Relaxed structures: CoAl

In CoAl, one Co atom in 16 was replaced by Ti, Cr or Mo. All runs used one cell of 32 atoms, in which the atoms and the lattice relaxed.

CoAl (Pm-3m), relaxed in HSEsol (our DFT code):
{"group": "Pm-3m", "cell": {"a": 2.79}, "sites": [["Al", "1b", 0.5, 0.5, 0.5], ["Co", "1a", 0, 0, 0]]}

Ti substituting for Co in CoAl (Pm-3m), 1 in 16, spin-polarized, relaxed in r2SCAN (our DFT code) (doubtful):
{"group": "Fm-3m", "cell": {"a": 11.435}, "sites": [["Al", "32f", 0.1243, 0.1243, 0.3757], ["Al", "32f", 0.1314, 0.1314, 0.1314], ["Co", "4b", 0, 0, 0.5], ["Co", "8c", 0.25, 0.25, 0.25], ["Co", "24d", 0, 0.25, 0.25], ["Co", "24e", 0, 0, 0.2448], ["Ti", "4a", 0, 0, 0]]}

Ti substituting for Co in CoAl (Pm-3m), 1 in 16, spin-polarized, relaxed in PBEsol (our DFT code):
{"group": "Fm-3m", "cell": {"a": 11.394}, "sites": [["Al", "32f", 0.1239, 0.1239, 0.3761], ["Al", "32f", 0.1307, 0.1307, 0.1307], ["Co", "4b", 0, 0, 0.5], ["Co", "8c", 0.25, 0.25, 0.25], ["Co", "24d", 0, 0.25, 0.25], ["Co", "24e", 0, 0, 0.2459], ["Ti", "4a", 0, 0, 0]]}

Ti substituting for Co in CoAl (Pm-3m), 1 in 16, spin-polarized, relaxed in r2SCAN+rVV10 (our DFT code) (doubtful):
{"group": "Fm-3m", "cell": {"a": 11.41}, "sites": [["Al", "32f", 0.1242, 0.1242, 0.3758], ["Al", "32f", 0.1313, 0.1313, 0.1313], ["Co", "4b", 0, 0, 0.5], ["Co", "8c", 0.25, 0.25, 0.25], ["Co", "24d", 0, 0.25, 0.25], ["Co", "24e", 0, 0, 0.2451], ["Ti", "4a", 0, 0, 0]]}

Cr substituting for Co in CoAl (Pm-3m), 1 in 16, spin-polarized, relaxed in r2SCAN (our DFT code) (doubtful):
{"group": "Fm-3m", "cell": {"a": 11.379}, "sites": [["Al", "32f", 0.1247, 0.1247, 0.3753], ["Al", "32f", 0.1287, 0.1287, 0.1287], ["Co", "4b", 0, 0, 0.5], ["Co", "8c", 0.25, 0.25, 0.25], ["Co", "24d", 0, 0.25, 0.25], ["Co", "24e", 0, 0, 0.2478], ["Cr", "4a", 0, 0, 0]]}

Cr substituting for Co in CoAl (Pm-3m), 1 in 16, spin-polarized, relaxed in PBEsol (our DFT code):
{"group": "Fm-3m", "cell": {"a": 11.339}, "sites": [["Al", "32f", 0.1244, 0.1244, 0.3756], ["Al", "32f", 0.1278, 0.1278, 0.1278], ["Co", "4b", 0, 0, 0.5], ["Co", "8c", 0.25, 0.25, 0.25], ["Co", "24d", 0, 0.25, 0.25], ["Co", "24e", 0, 0, 0.2481], ["Cr", "4a", 0, 0, 0]]}

Cr substituting for Co in CoAl (Pm-3m), 1 in 16, spin-polarized, relaxed in r2SCAN+rVV10 (our DFT code) (doubtful):
{"group": "Fm-3m", "cell": {"a": 11.353}, "sites": [["Al", "32f", 0.1247, 0.1247, 0.3753], ["Al", "32f", 0.1287, 0.1287, 0.1287], ["Co", "4b", 0, 0, 0.5], ["Co", "8c", 0.25, 0.25, 0.25], ["Co", "24d", 0, 0.25, 0.25], ["Co", "24e", 0, 0, 0.2478], ["Cr", "4a", 0, 0, 0]]}

Mo substituting for Co in CoAl (Pm-3m), 1 in 16, relaxed in r2SCAN (our DFT code):
{"group": "Fm-3m", "cell": {"a": 11.39}, "sites": [["Al", "32f", 0.1241, 0.1241, 0.3759], ["Al", "32f", 0.1276, 0.1276, 0.1276], ["Co", "4b", 0, 0, 0.5], ["Co", "8c", 0.25, 0.25, 0.25], ["Co", "24d", 0, 0.25, 0.25], ["Co", "24e", 0, 0, 0.2537], ["Mo", "4a", 0, 0, 0]]}

Mo substituting for Co in CoAl (Pm-3m), 1 in 16, relaxed in PBEsol (our DFT code):
{"group": "Fm-3m", "cell": {"a": 11.382}, "sites": [["Al", "32f", 0.1241, 0.1241, 0.3759], ["Al", "32f", 0.1279, 0.1279, 0.1279], ["Co", "4b", 0, 0, 0.5], ["Co", "8c", 0.25, 0.25, 0.25], ["Co", "24d", 0, 0.25, 0.25], ["Co", "24e", 0, 0, 0.2528], ["Mo", "4a", 0, 0, 0]]}

Mo substituting for Co in CoAl (Pm-3m), 1 in 16, relaxed in SG4 (VASP):
{"group": "Fm-3m", "cell": {"a": 11.389}, "sites": [["Al", "32f", 0.1241, 0.1241, 0.3759], ["Al", "32f", 0.1279, 0.1279, 0.1279], ["Co", "4b", 0, 0, 0.5], ["Co", "8c", 0.25, 0.25, 0.25], ["Co", "24d", 0, 0.25, 0.25], ["Co", "24e", 0, 0, 0.2527], ["Mo", "4a", 0, 0, 0]]}

Mo substituting for Co in CoAl (Pm-3m), 1 in 16, relaxed in r2SCAN+rVV10 (our DFT code):
{"group": "Fm-3m", "cell": {"a": 11.367}, "sites": [["Al", "32f", 0.1241, 0.1241, 0.3759], ["Al", "32f", 0.1276, 0.1276, 0.1276], ["Co", "4b", 0, 0, 0.5], ["Co", "8c", 0.25, 0.25, 0.25], ["Co", "24d", 0, 0.25, 0.25], ["Co", "24e", 0, 0, 0.2536], ["Mo", "4a", 0, 0, 0]]}

Mo substituting for Co in CoAl (Pm-3m), 1 in 16, relaxed in HSE06 (our DFT code):
{"group": "Fm-3m", "cell": {"a": 11.341}, "sites": [["Al", "32f", 0.1239, 0.1239, 0.3761], ["Al", "32f", 0.1267, 0.1267, 0.1267], ["Co", "4b", 0, 0, 0.5], ["Co", "8c", 0.25, 0.25, 0.25], ["Co", "24d", 0, 0.25, 0.25], ["Co", "24e", 0, 0, 0.2552], ["Mo", "4a", 0, 0, 0]]}

Mo substituting for Co in CoAl (Pm-3m), 1 in 16, relaxed in HSEsol (our DFT code):
{"group": "Fm-3m", "cell": {"a": 11.262}, "sites": [["Al", "32f", 0.1239, 0.1239, 0.3761], ["Al", "32f", 0.1269, 0.1269, 0.1269], ["Co", "4b", 0, 0, 0.5], ["Co", "8c", 0.25, 0.25, 0.25], ["Co", "24d", 0, 0.25, 0.25], ["Co", "24e", 0, 0, 0.255], ["Mo", "4a", 0, 0, 0]]}
